Relaxed structures: TaNO

In TaNO, one Ta atom in 12 (next to 3 N and 3 O) was replaced by Ge, Re or Ir. All runs used one cell of 36 atoms, in which the atoms and the lattice relaxed.

Ge substituting for Ta (next to 3 N and 3 O) in TaNO (C2/m), 1 in 12, spin-polarized, relaxed in HSE06:
36
Lattice="1.9835 -3.8528 -6.4157 -4.4548 1.924 -6.4262 6.4391 5.7776 0.0131" pbc="T T T"
N 3.162 3.843 -12.006
O -1.185 0.027 -11.421
Ge -1.545 -1.934 -11.337
O 1.204 -0.03 -9.662
O 1.315 3.833 -9.665
O 4.775 3.826 -9.546
O 0.646 -1.912 -7.777
O 0.632 1.927 -7.834
Ta 1.084 -0.009 -7.74
Ta 4.831 -0.016 -7.666
Ta -1.558 1.936 -7.738
Ta 1.102 3.854 -7.73
Ta 4.831 3.855 -7.683
N -1.06 0.006 -7.371
N -1.042 3.85 -7.353
N 2.964 0.007 -7.259
N 5.425 1.918 -7.295
N 2.972 3.836 -7.244
N 0.97 0.08 -5.568
N 0.978 3.774 -5.553
N -1.689 1.93 -5.491
N 5.054 -0.006 -5.442
N 5.059 3.85 -5.447
Ta -0.92 -0.011 -5.186
Ta 2.866 -0.003 -5.103
Ta 5.722 1.922 -5.131
Ta 2.873 3.848 -5.067
Ta -0.912 3.858 -5.144
O 3.371 1.922 -5.01
O 3.277 5.748 -5.013
O -0.774 0.053 -3.278
O 2.672 0.045 -3.16
O 2.754 3.835 -3.131
O 5.111 3.834 -1.401
Ta 5.487 5.779 -1.373
N 0.97 0.005 -1.094

Ge substituting for Ta (next to 3 N and 3 O) in TaNO (C2/m), 1 in 12, spin-polarized, relaxed in PBEsol (doubtful: it relaxed to a cell whose proportions differ from the given one's by over 8%):
36
Lattice="1.9865 -3.8566 -6.4063 -4.4537 1.9267 -6.4148 6.4406 5.7835 0.0104" pbc="T T T"
N 3.131 3.85 -11.923
Ge -1.538 -1.933 -11.359
O -1.185 0.021 -11.437
O 1.183 -0.026 -9.648
O 1.261 3.843 -9.645
O 4.807 3.832 -9.547
O 0.634 1.929 -7.801
O 0.668 -1.917 -7.744
Ta 1.078 -0.001 -7.724
Ta 4.85 -0.012 -7.662
Ta -1.591 1.936 -7.739
Ta 1.097 3.852 -7.715
Ta 4.848 3.856 -7.687
N -1.073 0.009 -7.364
N -3.481 1.932 -7.388
N 2.973 0.023 -7.276
N 5.437 1.921 -7.29
N 2.979 3.824 -7.256
N -1.056 3.85 -7.345
N 0.975 0.074 -5.559
N 0.984 3.784 -5.535
N 5.052 -0.007 -5.442
N -1.646 1.932 -5.448
N 5.058 3.857 -5.448
Ta -0.916 -0.012 -5.182
Ta 2.879 -0.007 -5.122
Ta 5.692 1.927 -5.134
Ta -0.908 3.864 -5.146
Ta 2.886 3.858 -5.081
O 3.367 1.923 -5.021
O 3.277 5.762 -5.036
O -0.778 0.041 -3.268
O 2.678 0.041 -3.176
O 2.79 3.839 -3.14
O 5.129 3.842 -1.365
Ta 5.528 5.785 -1.356

Ge substituting for Ta (next to 3 N and 3 O) in TaNO (C2/m), 1 in 12, spin-polarized, relaxed in r2SCAN:
36
Lattice="1.9908 -3.8535 -6.4328 -4.4569 1.9244 -6.439 6.4486 5.7787 0.0088" pbc="T T T"
N 3.17 3.844 -12.016
O -1.19 0.02 -11.454
Ge -1.537 -1.933 -11.367
O 1.206 -0.034 -9.687
O 1.31 3.835 -9.689
O 4.798 3.825 -9.576
O 0.641 1.927 -7.85
O 0.66 -1.913 -7.787
Ta 1.092 -0.007 -7.766
Ta -1.568 1.936 -7.76
Ta 1.112 3.853 -7.758
Ta 4.842 -0.016 -7.69
Ta 4.843 3.855 -7.711
N -1.061 0.006 -7.391
N -1.042 3.85 -7.374
N 2.974 0.01 -7.287
N 5.44 1.918 -7.317
N 2.982 3.832 -7.271
N 0.976 0.08 -5.579
N 0.985 3.774 -5.562
N 5.065 -0.007 -5.456
N -1.677 1.931 -5.494
N 5.07 3.852 -5.461
Ta -0.913 -0.011 -5.2
Ta 5.733 1.923 -5.151
Ta -0.902 3.858 -5.159
Ta 2.872 -0.006 -5.119
Ta 2.88 3.851 -5.081
O 3.369 1.922 -5.028
O 3.276 5.756 -5.035
O -0.778 0.055 -3.285
O 2.68 0.044 -3.175
O 2.769 3.838 -3.143
O 5.128 3.836 -1.401
Ta 5.509 5.78 -1.381
N 0.972 0.008 -1.073

Re substituting for Ta (next to 3 N and 3 O) in TaNO (C2/m), 1 in 12, relaxed in HSE06:
36
Lattice="1.9867 -3.8638 -6.3863 -4.4988 1.9317 -6.4101 6.4856 5.7957 0.0239" pbc="T T T"
N 3.03 3.856 -11.707
Re -1.75 -1.935 -11.528
O -1.233 0.003 -11.433
O 1.182 -0.019 -9.628
O 1.209 3.876 -9.625
O 4.921 3.836 -9.534
O 0.644 1.937 -7.762
O 0.688 -1.932 -7.697
Ta 1.091 0.013 -7.722
Ta -1.668 1.949 -7.665
Ta 1.107 3.853 -7.693
Ta 4.881 3.851 -7.7
Ta 4.861 -0.004 -7.632
N -1.072 0.007 -7.357
N 2.983 0.041 -7.255
N 5.502 1.918 -7.263
N 2.998 3.813 -7.26
N -1.066 3.872 -7.334
N -3.543 1.943 -7.25
N 0.991 0.025 -5.534
N -1.469 1.936 -5.461
N 0.999 3.843 -5.525
N 5.032 -0.018 -5.412
N 5.043 3.876 -5.423
Ta -0.893 0.028 -5.227
Ta 2.878 -0.066 -5.07
Ta 5.432 1.938 -5.083
Ta -0.885 3.833 -5.148
Ta 2.894 3.927 -5.074
O 3.277 5.793 -5.053
O 3.376 1.93 -5.005
O -0.792 0.004 -3.272
O 2.746 0.039 -3.137
O 2.828 3.859 -3.134
Ta 5.597 5.794 -1.412
O 5.201 3.858 -1.304

Re substituting for Ta (next to 3 N and 3 O) in TaNO (C2/m), 1 in 12, relaxed in PBEsol (doubtful: it relaxed to a cell whose proportions differ from the given one's by over 8%):
36
Lattice="1.986 -3.8718 -6.3667 -4.498 1.9357 -6.3906 6.4837 5.8072 0.0243" pbc="T T T"
N 3.019 3.864 -11.666
Re -1.733 -1.938 -11.491
O -1.279 -0.013 -11.409
O 1.15 -0.015 -9.599
O 1.193 3.887 -9.596
O 4.942 3.848 -9.524
O 0.713 -1.936 -7.656
Ta 1.083 0.012 -7.694
O 0.648 1.943 -7.723
Ta 1.099 3.862 -7.665
Ta 4.885 3.862 -7.661
Ta 4.87 -0.005 -7.604
Ta -1.655 1.95 -7.642
N -1.074 0.009 -7.347
N 2.985 0.044 -7.25
N 5.499 1.921 -7.253
N 3.002 3.825 -7.257
N -1.065 3.878 -7.312
N -3.538 1.938 -7.206
N 0.989 0.037 -5.504
N 1.003 3.838 -5.492
N 5.033 -0.024 -5.388
N -1.481 1.939 -5.425
N 5.046 3.888 -5.411
Ta -0.894 0.03 -5.216
Ta 2.887 -0.063 -5.069
Ta 5.433 1.938 -5.082
Ta -0.883 3.84 -5.146
Ta 2.907 3.93 -5.067
O 3.363 1.933 -5.007
O 3.237 5.82 -5.043
O -0.813 -0.002 -3.26
O 2.752 0.038 -3.128
O 2.866 3.866 -3.127
Ta 5.587 5.806 -1.39
O 5.218 3.865 -1.275

Re substituting for Ta (next to 3 N and 3 O) in TaNO (C2/m), 1 in 12, relaxed in r2SCAN:
36
Lattice="1.9932 -3.8673 -6.4005 -4.5031 1.9336 -6.4212 6.4962 5.8007 0.0208" pbc="T T T"
N 3.033 3.86 -11.724
Re -1.748 -1.936 -11.546
O -1.249 -0.003 -11.455
O 1.178 -0.019 -9.65
O 4.945 3.84 -9.563
O 1.206 3.882 -9.646
O 0.655 1.939 -7.775
O 0.706 -1.933 -7.706
Ta 1.099 0.013 -7.744
Ta -1.669 1.95 -7.681
Ta 1.116 3.857 -7.715
Ta 4.89 3.856 -7.716
Ta 4.871 -0.006 -7.649
N -1.072 0.008 -7.378
N -1.064 3.875 -7.35
N 2.992 0.041 -7.28
N -3.548 1.945 -7.253
N 5.516 1.918 -7.287
N 3.009 3.815 -7.287
N 0.997 0.03 -5.54
N -1.467 1.938 -5.465
N 1.008 3.841 -5.53
N 5.043 -0.021 -5.421
N 5.055 3.881 -5.436
Ta -0.885 0.03 -5.241
Ta -0.875 3.836 -5.163
Ta 2.885 -0.064 -5.079
Ta 5.446 1.938 -5.1
Ta 2.904 3.928 -5.081
O 3.268 5.805 -5.066
O 3.378 1.931 -5.021
O -0.8 0.003 -3.281
O 2.751 0.039 -3.143
O 2.849 3.864 -3.142
Ta 5.604 5.799 -1.422
O 5.225 3.861 -1.3

Ir substituting for Ta (next to 3 N and 3 O) in TaNO (C2/m), 1 in 12, spin-polarized, relaxed in HSE06:
36
Lattice="1.9917 -3.8653 -6.3896 -4.4754 1.9314 -6.4016 6.4672 5.7967 0.0135" pbc="T T T"
N 3.066 3.86 -11.748
Ir -1.561 -1.934 -11.555
O -1.211 0.033 -11.474
O 1.176 0.005 -9.62
O 1.178 3.868 -9.61
O 4.881 3.846 -9.546
O 0.689 -1.929 -7.707
Ta 1.084 0.01 -7.715
Ta -1.636 1.946 -7.679
O 0.617 1.935 -7.747
Ta 1.103 3.855 -7.695
Ta 4.865 3.852 -7.723
Ta 4.851 0 -7.642
N -1.072 0.004 -7.341
N 2.976 0.055 -7.257
N 5.478 1.923 -7.302
N 2.988 3.798 -7.262
N -1.071 3.868 -7.322
N -3.515 1.941 -7.212
N 0.99 0.036 -5.532
N 0.998 3.827 -5.516
N 5.045 -0.002 -5.429
N -1.486 1.933 -5.408
N 5.053 3.861 -5.433
Ta -0.887 -0.008 -5.199
Ta 2.884 -0.02 -5.087
Ta 5.582 1.937 -5.106
Ta -0.875 3.863 -5.138
Ta 2.901 3.88 -5.078
O 3.279 5.765 -5.094
O 3.37 1.926 -5.012
O -0.773 -0.008 -3.247
O 2.709 0.028 -3.138
O 2.816 3.855 -3.139
Ta 5.562 5.794 -1.388
O 5.172 3.858 -1.301

Ir substituting for Ta (next to 3 N and 3 O) in TaNO (C2/m), 1 in 12, spin-polarized, relaxed in PBEsol (doubtful: it relaxed to a cell whose proportions differ from the given one's by over 8%):
36
Lattice="1.9929 -3.8719 -6.3797 -4.475 1.9347 -6.3908 6.4675 5.8061 0.0127" pbc="T T T"
N 3.062 3.865 -11.727
Ir -1.543 -1.937 -11.535
O -1.23 0.028 -11.465
O 1.15 0.005 -9.603
O 1.155 3.877 -9.593
O 4.895 3.856 -9.538
O 0.7 -1.93 -7.681
Ta 1.077 0.01 -7.694
Ta -1.631 1.947 -7.671
O 0.62 1.938 -7.718
Ta 1.095 3.862 -7.679
Ta 4.871 3.861 -7.702
Ta 4.861 -0.001 -7.628
N -1.079 0.008 -7.331
N 2.979 0.057 -7.262
N 5.469 1.926 -7.296
N 2.99 3.805 -7.265
N -1.077 3.871 -7.306
N -3.514 1.941 -7.2
N 0.994 0.038 -5.511
N 1.004 3.833 -5.494
N 5.054 -0.005 -5.421
N -1.487 1.936 -5.383
N 5.062 3.87 -5.434
Ta -0.886 -0.011 -5.192
Ta 2.899 -0.018 -5.095
Ta 5.601 1.937 -5.111
Ta -0.872 3.873 -5.136
Ta 2.916 3.882 -5.079
O 3.266 5.779 -5.092
O 3.358 1.929 -5.021
O -0.793 -0.009 -3.239
O 2.724 0.03 -3.138
O 2.846 3.855 -3.137
Ta 5.55 5.804 -1.37
O 5.178 3.863 -1.283

Ir substituting for Ta (next to 3 N and 3 O) in TaNO (C2/m), 1 in 12, spin-polarized, relaxed in r2SCAN:
36
Lattice="2 -3.8697 -6.4068 -4.4794 1.9334 -6.4142 6.4793 5.803 0.0091" pbc="T T T"
N 3.073 3.864 -11.779
Ir -1.548 -1.936 -11.582
O -1.209 0.036 -11.502
O 1.174 0.005 -9.644
O 1.172 3.872 -9.634
O 4.9 3.852 -9.573
O 0.627 1.937 -7.759
O 0.704 -1.93 -7.721
Ta 1.09 0.009 -7.739
Ta 4.862 -0.001 -7.664
Ta -1.634 1.947 -7.703
Ta 1.11 3.861 -7.721
Ta 4.875 3.857 -7.743
N -1.072 0.005 -7.36
N 2.986 0.056 -7.285
N 5.489 1.925 -7.329
N 2.998 3.802 -7.289
N -1.071 3.871 -7.339
N -3.515 1.943 -7.233
N 0.997 0.036 -5.539
N 1.007 3.831 -5.523
N 5.063 -0.003 -5.444
N -1.483 1.935 -5.411
N 5.07 3.865 -5.449
Ta -0.881 -0.013 -5.209
Ta -0.868 3.872 -5.151
Ta 2.892 -0.015 -5.102
Ta 5.612 1.937 -5.127
Ta 2.909 3.878 -5.088
O 3.288 5.769 -5.109
O 3.369 1.928 -5.034
O -0.781 -0.007 -3.254
O 2.722 0.029 -3.149
O 2.834 3.856 -3.149
Ta 5.57 5.8 -1.393
O 5.19 3.861 -1.301
